Relaxed structures: In5N3As2

The amount of P in In5N3As2 was varied, by putting it in place of one N atom (site 1 of 2) in cells of 30 and 20 atoms. In each cell the atoms and the lattice relaxed.

In5N3As2 (R-3m), relaxed in PBEsol (our DFT code):
{"group": "R-3m", "cell": {"a": 3.463, "c": 47.182}, "sites": [["As", "6c", 0, 0, 0.2929], ["In", "3a", 0, 0, 0], ["In", "6c", 0, 0, 0.1942], ["In", "6c", 0, 0, 0.417], ["N", "3b", 0, 0, 0.5], ["N", "6c", 0, 0, 0.1102]]}

In5N3As2 (R-3m), relaxed in SG4 (VASP):
{"group": "R-3m", "cell": {"a": 3.452, "c": 47.189}, "sites": [["As", "6c", 0, 0, 0.2928], ["In", "3a", 0, 0, 0], ["In", "6c", 0, 0, 0.1942], ["In", "6c", 0, 0, 0.417], ["N", "3b", 0, 0, 0.5], ["N", "6c", 0, 0, 0.1103]]}

P substituting for N (site 1 of 2) in In5N3As2 (R-3m), 11.1% P, relaxed in PBEsol (our DFT code) (doubtful: the cells may differ in a second way, such as a distortion that only some of them made, so their differences needn't come from the stated change):
30
Lattice="0.0142 6.0602 -0.0012 5.2696 3.0424 -0.0024 -1.7513 -1.0111 -15.9155" pbc="T T T"
In 0.002 2.034 -15.744
In 1.777 5.045 -15.746
As -0.217 -0.125 -14.065
As 1.989 2.886 -14.048
As 3.508 6.34 -14.049
In 1.491 0.861 -11.985
In 0.238 3.892 -12.017
In 3.504 4.32 -12.018
P 3.502 2.022 -10.729
N -0.014 2.01 -10.634
N 1.748 5.043 -10.635
In 0.083 0.048 -9.188
In 1.619 3.081 -9.234
In 3.492 5.922 -9.235
N 1.712 0.988 -7.848
N 0.074 4.049 -7.842
N 3.558 4.1 -7.843
In 3.49 2.015 -6.671
In 0.007 2.044 -6.597
In 1.788 5.044 -6.598
N 0.025 0.015 -5.187
N 1.805 3.042 -5.229
N 3.551 6.103 -5.23
In 1.755 1.013 -4.021
In 3.571 4.028 -4.022
In 0.018 4.096 -4.02
As 3.298 1.904 -1.914
As 0.018 2.284 -1.947
As 2.001 4.934 -1.948
In 0.012 0.007 -0.493

P substituting for N (site 1 of 2) in In5N3As2 (R-3m), 16.7% P, relaxed in PBEsol (our DFT code):
20
Lattice="1.7644 3.056 0 -1.7644 3.056 0 1.7644 -1.0187 31.7422" pbc="T T T"
As 0 4.075 1.605
In 0 2.037 3.557
P 1.764 3.056 5.194
In 0 4.075 6.952
N 0 2.037 8.28
In 1.764 3.056 9.532
N 0 4.075 10.915
In 0 2.037 12.12
As 1.764 3.056 14.127
In 1.764 1.019 15.994
As 0 2.037 17.865
In 1.764 3.056 19.866
N 1.764 1.019 21.085
In 0 2.037 22.448
N 1.764 3.056 23.726
In 1.764 1.019 25.018
N 0 2.037 26.364
In 1.764 3.056 27.599
As 1.764 1.019 29.591
In 0 2.037 31.454

P substituting for N (site 1 of 2) in In5N3As2 (R-3m), 16.7% P, relaxed in SG4 (VASP):
20
Lattice="1.7576 3.0443 0 -1.7576 3.0443 0 1.7576 -1.0148 31.7763" pbc="T T T"
As 0 4.059 1.612
In 0 2.03 3.569
P 1.758 3.044 5.207
In 0 4.059 6.96
N 0 2.03 8.29
In 1.758 3.044 9.541
N 0 4.059 10.915
In 0 2.03 12.13
As 1.758 3.044 14.136
In 1.758 1.015 16.011
As 0 2.03 17.89
In 1.758 3.044 19.89
N 1.758 1.015 21.118
In 0 2.03 22.473
N 1.758 3.044 23.751
In 1.758 1.015 25.044
N 0 2.03 26.381
In 1.758 3.044 27.627
As 1.758 1.015 29.616
In 0 2.03 31.488

P substituting for N (site 1 of 2) in In5N3As2 (R-3m), 16.7% P, relaxed in r2SCAN (our DFT code):
20
Lattice="1.7889 3.0985 0 -1.7889 3.0985 0 1.7889 -1.0328 31.2085" pbc="T T T"
As 0 4.131 1.561
In 0 2.066 3.477
P 1.789 3.098 5.097
In 0 4.131 6.817
N 0 2.066 8.158
In 1.789 3.098 9.392
N 0 4.131 10.766
In 0 2.066 11.972
As 1.789 3.098 13.915
In 1.789 1.033 15.727
As 0 2.066 17.541
In 1.789 3.098 19.467
N 1.789 1.033 20.699
In 0 2.066 22.042
N 1.789 3.098 23.312
In 1.789 1.033 24.604
N 0 2.066 25.928
In 1.789 3.098 27.177
As 1.789 1.033 29.109
In 0 2.066 30.928
